Relaxed structures: Cd4MnS5

Biaxial strain was applied to Cd4MnS5 in the (0001) plane. Positive strain is tensile. Indices refer to the conventional cell of the ordered crystal (R3m). On the cubic axes of the simpler crystal in which Mn and Cd aren't told apart, (0001) is of the type {111}. The atoms and the rest of the lattice relaxed, so that the only stress is the imposed one.

Cd4MnS5 (R3m), spin-polarized, relaxed in LDA (Quantum ESPRESSO):
{"group": "R3m", "cell": {"a": 4.038, "c": 49.223}, "sites": [["Cd", "3a", 0, 0, 0.0022], ["Cd", "3a", 0, 0, 0.199], ["Cd", "3a", 0, 0, 0.6006], ["Cd", "3a", 0, 0, 0.7973], ["Mn", "3a", 0, 0, 0.4008], ["S", "3a", 0, 0, 0.1484], ["S", "3a", 0, 0, 0.3535], ["S", "3a", 0, 0, 0.55], ["S", "3a", 0, 0, 0.7465], ["S", "3a", 0, 0, 0.9516]]}

Cd4MnS5 (R3m), -1% biaxial strain in the (0001) plane, spin-polarized, relaxed in LDA (Quantum ESPRESSO):
{"group": "R3m", "cell": {"a": 3.997, "c": 49.715}, "sites": [["Cd", "3a", 0, 0, 0.2029], ["Cd", "3a", 0, 0, 0.3998], ["Cd", "3a", 0, 0, 0.8013], ["Cd", "3a", 0, 0, 0.9982], ["Mn", "3a", 0, 0, 0.5995], ["S", "3a", 0, 0, 0.0481], ["S", "3a", 0, 0, 0.2531], ["S", "3a", 0, 0, 0.4497], ["S", "3a", 0, 0, 0.6462], ["S", "3a", 0, 0, 0.8513]]}

Cd4MnS5 (R3m), -2% biaxial strain in the (0001) plane, spin-polarized, relaxed in LDA (Quantum ESPRESSO):
{"group": "R3m", "cell": {"a": 3.957, "c": 50.203}, "sites": [["Cd", "3a", 0, 0, 0.2032], ["Cd", "3a", 0, 0, 0.4001], ["Cd", "3a", 0, 0, 0.8016], ["Cd", "3a", 0, 0, 0.9985], ["Mn", "3a", 0, 0, 0.5998], ["S", "3a", 0, 0, 0.0478], ["S", "3a", 0, 0, 0.2528], ["S", "3a", 0, 0, 0.4494], ["S", "3a", 0, 0, 0.646], ["S", "3a", 0, 0, 0.8509]]}

Cd4MnS5 (R3m), -3% biaxial strain in the (0001) plane, spin-polarized, relaxed in LDA (Quantum ESPRESSO):
{"group": "R3m", "cell": {"a": 3.917, "c": 50.701}, "sites": [["Cd", "3a", 0, 0, 0.2034], ["Cd", "3a", 0, 0, 0.4004], ["Cd", "3a", 0, 0, 0.8019], ["Cd", "3a", 0, 0, 0.9989], ["Mn", "3a", 0, 0, 0.6001], ["S", "3a", 0, 0, 0.0475], ["S", "3a", 0, 0, 0.2524], ["S", "3a", 0, 0, 0.4491], ["S", "3a", 0, 0, 0.6457], ["S", "3a", 0, 0, 0.8506]]}

Cd4MnS5 (R3m), -3% biaxial strain in the (0001) plane, other dimensions held, spin-polarized, relaxed in LDA (Quantum ESPRESSO) (doubtful):
{"group": "R3m", "cell": {"a": 3.917, "c": 49.222}, "sites": [["Cd", "3a", 0, 0, 0.2036], ["Cd", "3a", 0, 0, 0.3999], ["Cd", "3a", 0, 0, 0.8017], ["Cd", "3a", 0, 0, 0.9981], ["Mn", "3a", 0, 0, 0.5991], ["S", "3a", 0, 0, 0.0477], ["S", "3a", 0, 0, 0.2534], ["S", "3a", 0, 0, 0.4495], ["S", "3a", 0, 0, 0.6456], ["S", "3a", 0, 0, 0.8513]]}
